Relaxed structures: Fe3CoNi2

In Fe3CoNi2, one Ni atom in 12 was replaced by Zn or Ga. All runs used one cell of 36 atoms, in which the atoms and the lattice relaxed.

Zn substituting for Ni in Fe3CoNi2 (Pmmm), 1 in 12, spin-polarized, relaxed in PBE:
{"group": "Amm2", "cell": {"a": 7.566, "b": 7.129, "c": 15.211}, "sites": [["Co", "2b", 0.5, 0, 0.0012], ["Co", "2b", 0.5, 0, 0.5009], ["Co", "4c", 0.1652, 0, 0.0002], ["Co", "4c", 0.167, 0, 0.4992], ["Fe", "4d", 0, 0.2495, 0.4165], ["Fe", "4d", 0, 0.2497, 0.5824], ["Fe", "4d", 0, 0.2497, 0.7492], ["Fe", "8f", 0.3308, 0.2458, 0.7489], ["Fe", "8f", 0.3315, 0.2453, 0.9189], ["Fe", "8f", 0.3328, 0.2497, 0.0833], ["Ni", "2b", 0.5, 0, 0.1673], ["Ni", "2b", 0.5, 0, 0.6664], ["Ni", "2b", 0.5, 0, 0.8333], ["Ni", "4c", 0.1645, 0, 0.3327], ["Ni", "4c", 0.1656, 0, 0.8328], ["Ni", "4c", 0.1661, 0, 0.6661], ["Ni", "4c", 0.1672, 0, 0.1671], ["Zn", "2b", 0.5, 0, 0.3338]]}

Ga substituting for Ni in Fe3CoNi2 (Pmmm), 1 in 12, spin-polarized, relaxed in PBE:
{"group": "Amm2", "cell": {"a": 7.562, "b": 7.141, "c": 15.197}, "sites": [["Co", "2a", 0, 0, 0.4985], ["Co", "2a", 0, 0, 0.9985], ["Co", "4c", 0.333, 0, 0.0009], ["Co", "4c", 0.3346, 0, 0.5], ["Fe", "4e", 0.5, 0.2494, 0.0836], ["Fe", "4e", 0.5, 0.2496, 0.9179], ["Fe", "4e", 0.5, 0.2496, 0.751], ["Fe", "8f", 0.1671, 0.2496, 0.4166], ["Fe", "8f", 0.1688, 0.2449, 0.5809], ["Fe", "8f", 0.1692, 0.2451, 0.751], ["Ga", "2a", 0, 0, 0.1657], ["Ni", "2a", 0, 0, 0.3325], ["Ni", "2a", 0, 0, 0.6665], ["Ni", "2a", 0, 0, 0.8337], ["Ni", "4c", 0.3327, 0, 0.3331], ["Ni", "4c", 0.3338, 0, 0.834], ["Ni", "4c", 0.3346, 0, 0.6673], ["Ni", "4c", 0.3357, 0, 0.1675]]}
